Relaxed structures: K2MgCl2I2

One point defect at a time was put into K2MgCl2I2: Mg vacancy; K vacancy; H interstitial. The perfect cell has 35 atoms. Its lattice was held, and the atoms relaxed.

K2MgCl2I2 (I4/mmm), relaxed in r2SCAN:
{"group": "I4/mmm", "cell": {"a": 5.028, "c": 17.771}, "sites": [["Cl", "4c", 0, 0.5, 0], ["I", "4e", 0, 0, 0.165], ["K", "4e", 0, 0, 0.3702], ["Mg", "2a", 0, 0, 0]]}

K2MgCl2I2 (I4/mmm), relaxed in r2SCAN+D4:
{"group": "I4/mmm", "cell": {"a": 5.006, "c": 17.648}, "sites": [["Cl", "4c", 0, 0.5, 0], ["I", "4e", 0, 0, 0.1658], ["K", "4e", 0, 0, 0.37], ["Mg", "2a", 0, 0, 0]]}

A neutral Mg vacancy in K2MgCl2I2 (I4/mmm), 35-atom cell, spin-polarized, relaxed in r2SCAN:
{"group": "I4/m", "cell": {"a": 11.242, "c": 17.771}, "sites": [["Cl", "4c", 0, 0.5, 0], ["Cl", "8h", 0.0954, 0.8007, 0.5], ["Cl", "8h", 0.1064, 0.7928, 0], ["I", "4e", 0, 0, 0.1753], ["I", "16i", 0.0969, 0.2969, 0.3313], ["K", "4e", 0, 0, 0.3794], ["K", "16i", 0.0972, 0.2939, 0.1219], ["Mg", "8h", 0.103, 0.3006, 0.5]]}

A neutral Mg vacancy in K2MgCl2I2 (I4/mmm), 35-atom cell, spin-polarized, relaxed in PBEsol:
{"group": "I4/m", "cell": {"a": 11.171, "c": 17.532}, "sites": [["Cl", "4c", 0, 0.5, 0], ["Cl", "8h", 0.0959, 0.8007, 0.5], ["Cl", "8h", 0.1055, 0.7936, 0], ["I", "4e", 0, 0, 0.1814], ["I", "16i", 0.0966, 0.2981, 0.3308], ["K", "4e", 0, 0, 0.3791], ["K", "16i", 0.0967, 0.2907, 0.1218], ["Mg", "8h", 0.103, 0.3009, 0.5]]}

A neutral Mg vacancy in K2MgCl2I2 (I4/mmm), 35-atom cell, spin-polarized, relaxed in r2SCAN+D4:
{"group": "I4/m", "cell": {"a": 11.193, "c": 17.648}, "sites": [["Cl", "4c", 0, 0.5, 0], ["Cl", "8h", 0.0955, 0.8006, 0.5], ["Cl", "8h", 0.1058, 0.7938, 0], ["I", "4e", 0, 0, 0.1751], ["I", "16i", 0.0969, 0.2971, 0.3304], ["K", "4e", 0, 0, 0.3788], ["K", "16i", 0.0972, 0.2938, 0.1222], ["Mg", "8h", 0.1034, 0.3007, 0.5]]}

A neutral K vacancy in K2MgCl2I2 (I4/mmm), 35-atom cell, spin-polarized, relaxed in r2SCAN:
{"group": "I4", "cell": {"a": 11.242, "c": 17.771}, "sites": [["Cl", "4b", 0, 0.5, 0.1], ["Cl", "8c", 0.097, 0.7978, 0.5997], ["Cl", "8c", 0.1037, 0.7954, 0.1025], ["I", "2a", 0, 0, 0.4346], ["I", "2a", 0, 0, 0.7652], ["I", "8c", 0.0988, 0.3022, 0.9339], ["I", "8c", 0.0991, 0.3008, 0.2663], ["K", "2a", 0, 0, 0.223], ["K", "8c", 0.1, 0.2995, 0.7283], ["K", "8c", 0.1036, 0.299, 0.4721], ["Mg", "2a", 0, 0, 0.6009], ["Mg", "8c", 0.0977, 0.2976, 0.0987]]}

A neutral K vacancy in K2MgCl2I2 (I4/mmm), 35-atom cell, spin-polarized, relaxed in PBEsol:
{"group": "I4", "cell": {"a": 11.171, "c": 17.532}, "sites": [["Cl", "4b", 0, 0.5, 0.1008], ["Cl", "8c", 0.0966, 0.7978, 0.6002], ["Cl", "8c", 0.1038, 0.7948, 0.1023], ["I", "2a", 0, 0, 0.4342], ["I", "2a", 0, 0, 0.7663], ["I", "8c", 0.0992, 0.3, 0.2665], ["I", "8c", 0.1005, 0.3046, 0.9334], ["K", "2a", 0, 0, 0.2219], ["K", "8c", 0.0998, 0.2995, 0.7284], ["K", "8c", 0.1038, 0.2998, 0.4721], ["Mg", "2a", 0, 0, 0.6012], ["Mg", "8c", 0.0981, 0.2979, 0.0983]]}

A neutral K vacancy in K2MgCl2I2 (I4/mmm), 35-atom cell, spin-polarized, relaxed in r2SCAN+D4:
{"group": "I4", "cell": {"a": 11.193, "c": 17.648}, "sites": [["Cl", "4b", 0, 0.5, 0.0998], ["Cl", "8c", 0.097, 0.7979, 0.5999], ["Cl", "8c", 0.1035, 0.7956, 0.1024], ["I", "2a", 0, 0, 0.4337], ["I", "2a", 0, 0, 0.7667], ["I", "8c", 0.099, 0.3015, 0.9331], ["I", "8c", 0.0991, 0.3008, 0.2671], ["K", "2a", 0, 0, 0.2235], ["K", "8c", 0.1, 0.2994, 0.7286], ["K", "8c", 0.1032, 0.2993, 0.4717], ["Mg", "2a", 0, 0, 0.6013], ["Mg", "8c", 0.0978, 0.2975, 0.0984]]}

A neutral H interstitial in K2MgCl2I2 (I4/mmm), 35-atom cell, spin-polarized, relaxed in r2SCAN:
{"group": "I-4", "cell": {"a": 11.242, "c": 17.771}, "sites": [["Cl", "4f", 0, 0.5, 0.002], ["Cl", "8g", 0.0992, 0.7994, 0.4986], ["Cl", "8g", 0.1003, 0.8001, 0.9997], ["H", "2c", 0, 0.5, 0.25], ["I", "4e", 0, 0, 0.1649], ["I", "8g", 0.0993, 0.3002, 0.665], ["I", "8g", 0.1042, 0.2948, 0.3356], ["K", "4e", 0, 0, 0.3708], ["K", "8g", 0.0978, 0.3003, 0.8712], ["K", "8g", 0.0988, 0.3029, 0.1317], ["Mg", "2a", 0, 0, 0], ["Mg", "8g", 0.1007, 0.2995, 0.5006]]}

A neutral H interstitial in K2MgCl2I2 (I4/mmm), 35-atom cell, spin-polarized, relaxed in PBEsol:
{"group": "I-4", "cell": {"a": 11.171, "c": 17.532}, "sites": [["Cl", "4f", 0, 0.5, 0.0016], ["Cl", "8g", 0.0994, 0.7996, 0.4989], ["Cl", "8g", 0.1003, 0.8001, 0.9998], ["H", "2c", 0, 0.5, 0.25], ["I", "4e", 0, 0, 0.1654], ["I", "8g", 0.0994, 0.3001, 0.6656], ["I", "8g", 0.1031, 0.2962, 0.3349], ["K", "4e", 0, 0, 0.3706], ["K", "8g", 0.0981, 0.3001, 0.871], ["K", "8g", 0.0985, 0.3033, 0.132], ["Mg", "2a", 0, 0, 0], ["Mg", "8g", 0.1007, 0.2996, 0.5007]]}

A neutral H interstitial in K2MgCl2I2 (I4/mmm), 35-atom cell, spin-polarized, relaxed in r2SCAN+D4:
{"group": "I-4", "cell": {"a": 11.193, "c": 17.648}, "sites": [["Cl", "4f", 0, 0.5, 0.0022], ["Cl", "8g", 0.0992, 0.7994, 0.4985], ["Cl", "8g", 0.1004, 0.8002, 0.9997], ["H", "2c", 0, 0.5, 0.25], ["I", "4e", 0, 0, 0.1657], ["I", "8g", 0.0992, 0.3002, 0.6658], ["I", "8g", 0.1044, 0.2945, 0.3348], ["K", "4e", 0, 0, 0.3706], ["K", "8g", 0.0977, 0.3003, 0.871], ["K", "8g", 0.0988, 0.303, 0.1319], ["Mg", "2a", 0, 0, 0], ["Mg", "8g", 0.1008, 0.2995, 0.5006]]}
